Computed properties of TaV2Pt (Ama2)

This crystal was built from V3Pt (Pm-3n) by replacing 33.3% of the V by Ta in an ordered pattern.

The geometry is from PBEsol (GPAW, 500 eV cutoff) under symmetry constraints. Single-point runs followed with SCAN+rVV10 (VASP). Values from the machine-learned potential MACE-MPA-0 and r2SCAN (VASP) follow a separate relaxation.

Computing times, on virtual CPUs of a shared Intel Xeon server
Method | k-points | One run
PBEsol (GPAW) | 7×7×7 | 2.3 min on 6 CPUs
r2SCAN (VASP) | 7×7×7 | not given
SCAN+rVV10 (VASP) | 7×7×7 | not given
MACE-MPA-0 | n/a | under 1 s on 1 CPU
One run is the wall time to compute the 8-atom cell from scratch, at fixed geometry with those k-points, plus any analysis of its bands, orbitals and charges, which differs between methods.

SCAN+rVV10 is the meta-GGA SCAN with nonlocal correlation for dispersion forces. The density of states is a broadened average over interpolated bands, and can be 20% or more from the value at the Fermi level itself.

{"space_group": "Ama2 (No. 40)", "abc_angstrom": [4.87, 6.985, 6.937], "angles": [90, 90, 90], "sites": [["V", "4b", 0.25, 0.3816, 0.3709], ["Ta", "4b", 0.25, 0.1292, 0.1235], ["V", "4a", 0, 0, 0.5059], ["Pt", "4b", 0.25, 0.25, 0.7497]]}

At 0 K, MACE-MPA-0 finds no imaginary vibration in a supercell of 64 atoms. Its PBEsol energy of mixing from V3Pt and Ta3Pt in the Pm-3n structure is +26 meV/atom.

Method | Formation energy (eV/atom) | Volume per atom (Å³) | Bulk modulus (GPa) | Density of states within 0.4 eV of E_F (states/eV per atom)
PBEsol | −0.400 | 14.75 | n/a | 1.20
MACE-MPA-0 | −0.427 | 15.32 | 224 | n/a
r2SCAN | −0.447 | 14.99 | n/a | 1.12
SCAN+rVV10 | n/a | n/a | n/a | 1.08

It has no band gap in PBEsol, and the states at the Fermi level are mainly V d.